Computed properties of Ag2H2PCl (Amm2)

Ag2H2PCl was derived from Li2H2PCl (Amm2; itself made from NaOH by substitution) by replacing Li by Ag.

The geometry is from PBE+D3(BJ) (VASP, 520 eV cutoff) under symmetry constraints.

Computing times, on virtual CPUs of a shared server
Method | k-points | One run
PBE+D3(BJ) (VASP) | 11×11×11 | 6 min on 1 CPU
r2SCAN+D3(BJ) (VASP) | 11×11×11 | 4.2 min on 6 CPUs
One run is the wall time to compute the 6-atom cell from scratch, at fixed geometry with those k-points, plus any analysis of its bands, orbitals and charges, which differs between methods.

A machine-learned potential finds that this structure, once disturbed, distorts and gains at least 180 meV per atom. The density of states is a broadened average over interpolated bands, and can be 20% or more from the value at the Fermi level itself. The formation energy's elemental references include orthorhombic P.

data_Ag2H2PCl
_symmetry_space_group_name_H-M 'Amm2'
_symmetry_Int_Tables_number 38
_cell_length_a 3.553
_cell_length_b 4.093
_cell_length_c 12.478
_cell_angle_alpha 90
_cell_angle_beta 90
_cell_angle_gamma 90
loop_
_atom_site_label
_atom_site_fract_x
_atom_site_fract_y
_atom_site_fract_z
H1 0 0 0.9997
H2 0.5 0 0.8943
Ag1 0 0 0.6735
Ag2 0.5 0 0.3921
P1 0 0 0.8859
Cl1 0.5 0 0.1546

In PBE+D3(BJ) it is unstable against its elements.

Property | PBE+D3(BJ)
Formation energy (eV/atom) | 0.084
Volume per atom (Å³) | 15.13
Density of states at E_F (states/eV per atom) | 0.07

It has no band gap in PBE+D3(BJ), and the states at the Fermi level are mainly P p, Ag d and Ag s.